HgZn3S3Se (P3m1)

The starting structure is that of ZnS (P6_3mc), with 1/4 of the S replaced by Se and 1/4 of the Zn replaced by Hg in one ordered arrangement.

How was it computed?
Structure relaxed by PBEsol in the program GPAW. Also run on that structure: the hybrid HSE06 (VASP) and mBJ (VASP). Relaxed separately: the machine-learned potential MACE-MPA-0.

Computing times, on virtual CPUs of a shared server
Method | k-points | One run
PBEsol (GPAW) | 7×7×2 | 3.6 min on 2 CPUs
mBJ (VASP) | 7×7×2 | not given
HSE06 (VASP) | 4×4×1 | not given
MACE-MPA-0 | n/a | under 1 s on 1 CPU
One run is the wall time to compute the 8-atom cell from scratch, at fixed geometry with those k-points, plus any analysis of its bands, orbitals and charges, which differs between methods.

Spin-orbit coupling is left out of the properties listed below, though the crystal holds Hg. The formation energy's elemental references include the S8 molecule.

Where are the atoms?
The crystal is trigonal, P3m1 (No. 156), with a = 3.909 Å, c = 12.969 Å. Its sites are S 1a (0, 0, 0.1865), 1b (1/3, 2/3, 0.4194), 1a (0, 0, 0.6979); Zn 1a (0, 0, 0.0081), 1b (1/3, 2/3, 0.2412), 1b (1/3, 2/3, 0.7522); Se 1b (1/3, 2/3, 0.9403); Hg 1a (0, 0, 0.5043). Hg has 4 S at 2.51 Å.

What does the calculation predict?
Property | Method and value
Band gap (eV) | PBEsol gives 0.82, HSE06 gives 1.98, mBJ gives 2.12
Formation energy (eV/atom) | PBEsol gives −0.608, MACE-MPA-0 gives −0.597
Volume per atom (Å³) | PBEsol gives 21.45, MACE-MPA-0 gives 22.67
Bulk modulus (GPa) | MACE-MPA-0 gives 60
Harmonic-mean electron mass (m_e) | PBEsol gives 0.109, mBJ gives 0.255
Harmonic-mean hole mass (m_e) | PBEsol gives 0.33, mBJ gives 0.64

In PBEsol the gap is direct; the valence edge is mainly S p; the conduction edge is mainly S s and Zn s. The force field Stillinger-Weber disagrees on the bulk modulus, giving 82 GPa.

What is known of its stability?
At 0 K, MACE-MPA-0 finds no imaginary vibration in a supercell of 32 atoms.